Trigonal YGa4ScN6 from first principles

This crystal was built from InGa4AlN6 (P3m1; itself made from GaN by substitution) by replacing In by Y, then replacing Al by Sc.

Method
Our DFT code relaxed the cell in r2SCAN, with our DFT code's soft PAW datasets, plane waves to 500 eV, Gaussian smearing of 0.02 eV. That geometry also served for G0W0@PBE (VASP). A copy was also relaxed with PBEsol (our DFT code).

Computing times, on virtual CPUs of a shared AMD EPYC server
Method | k-points | One run
r2SCAN (our DFT code) | 10×10×2 | 43 s on 1 CPU
PBEsol (our DFT code) | 10×10×2 | 25 s on 1 CPU
r2SCAN (our DFT code, second run) | 10×10×2 | 1.9 min on 2 CPUs
DD-PBE0 (our DFT code) | 5×5×1 | 37 s on 1 CPU
HSE06 (our DFT code) | 5×5×1 | 44 s on 1 CPU
G0W0@PBE (VASP) | 6×6×1 | not given
One run is the wall time to compute the 12-atom cell from scratch, at fixed geometry with those k-points, plus any analysis of its bands, orbitals and charges, which differs between methods. One run of DD-PBE0 (our DFT code) leaves out the run for its permittivity. Semilocal runs correct the energies, forces and stresses of HSE06 (our DFT code) for a coarse k-mesh, and a single run's time leaves them out.

The G0W0@PBE gap is rough, as its basis and k-mesh aren't fully converged.

Structure
The crystal is trigonal (P3m1). Its primitive cell in POSCAR format:
YGa4ScN6
1.0
3.3145 0 0
-1.6573 2.8705 0
0 0 16.2954
N Sc Ga Y
6 1 4 1
Direct
0.6667 0.3333 0.2672
0.3333 0.6667 0.1133
0.6667 0.3333 0.6447
0.3333 0.6667 0.4671
0.6667 0.3333 0.9572
0.3333 0.6667 0.8014
0.6667 0.3333 0.514
0.6667 0.3333 0.1488
0.3333 0.6667 0.6813
0.6667 0.3333 0.837
0.3333 0.6667 0.993
0.3333 0.6667 0.325

Properties
Property | Method and value
Band gap (eV) | r2SCAN gives 2.34, G0W0@PBE gives 2.95, PBEsol gives 1.91
Formation energy (eV/atom) | r2SCAN gives −0.918, PBEsol gives −0.837
Volume per atom (Å³) | r2SCAN gives 12.92, PBEsol gives 12.83
Mean static permittivity | r2SCAN gives 12.0, PBEsol gives 12.6

In r2SCAN the gap is direct; the valence edge is mainly N p; the conduction edge is mainly N s and Ga s. mBEEF in the program VASP has no result, as its relaxation didn't settle in 14 steps. QSGW in the program VASP has no result, as its cycles of GW didn't settle.

Stability
At 0 K, r2SCAN finds no imaginary vibration at the zone centre, though PBEsol finds it unstable against strain.